Relaxed structures: MgCd2Te3

Shear strain was applied to MgCd2Te3 between [100] and [010]. The strain is the decrease of the right angle between them, in hundredths of a radian. Indices refer to the conventional cell of the ordered crystal (C2). On the hexagonal axes of the simpler crystal in which Mg and Cd aren't told apart, [010] is of the type <11-20> and [100] is of the type <10-10>. Only the atoms relaxed in the strained cells.

MgCd2Te3 (C2), +1.5% shear strain between [100] and [010], relaxed in PBEsol:
6
Lattice="3.8859 -2.211 0 3.9195 2.2695 0 -0.0101 -0.0001 10.3084" pbc="T T T"
Mg 3.903 0.019 0.01
Te 1.937 -1.103 1.688
Cd 5.845 -1.072 3.428
Te 3.898 0.028 5.161
Cd 1.933 -1.102 6.871
Te 1.956 1.137 8.613

MgCd2Te3 (C2), +1.5% shear strain between [100] and [010], relaxed in r2SCAN:
6
Lattice="3.9009 -2.237 0.0011 3.9346 2.2962 0.0011 -0.0072 -0.0001 10.4734" pbc="T T T"
Mg 3.918 0.028 0.01
Te 1.949 -1.118 1.704
Cd 5.866 -1.088 3.475
Te 3.914 0.029 5.244
Cd 1.945 -1.118 6.992
Te 1.962 1.148 8.764

MgCd2Te3 (C2), +3% shear strain between [100] and [010], relaxed in PBEsol:
6
Lattice="3.8691 -2.1817 0 3.9363 2.2988 0 -0.0101 -0.0002 10.3084" pbc="T T T"
Mg 3.903 0.048 0.019
Te 1.928 -1.088 1.684
Cd 5.837 -1.028 3.423
Te 3.898 0.057 5.168
Cd 1.925 -1.087 6.867
Te 1.964 1.151 8.609

MgCd2Te3 (C2), +3% shear strain between [100] and [010], relaxed in r2SCAN:
6
Lattice="3.884 -2.2074 0.0011 3.9515 2.3258 0.0011 -0.0072 -0.0002 10.4734" pbc="T T T"
Mg 3.918 0.058 0.018
Te 1.94 -1.103 1.701
Cd 5.858 -1.044 3.47
Te 3.914 0.059 5.251
Cd 1.937 -1.103 6.988
Te 1.97 1.163 8.761

MgCd2Te3 (C2), +4.5% shear strain between [100] and [010], relaxed in PBEsol:
6
Lattice="3.8523 -2.1525 0 3.9531 2.3281 0 -0.0101 -0.0002 10.3084" pbc="T T T"
Mg 3.903 0.076 0.029
Te 1.92 -1.073 1.68
Cd 5.828 -0.984 3.419
Te 3.898 0.086 5.176
Cd 1.916 -1.073 6.863
Te 1.973 1.166 8.606

MgCd2Te3 (C2), +4.5% shear strain between [100] and [010], relaxed in r2SCAN:
6
Lattice="3.8672 -2.1778 0.0011 3.9684 2.3555 0.0011 -0.0072 -0.0002 10.4734" pbc="T T T"
Mg 3.918 0.087 0.027
Te 1.932 -1.088 1.697
Cd 5.849 -0.999 3.466
Te 3.914 0.088 5.257
Cd 1.928 -1.088 6.984
Te 1.979 1.178 8.758
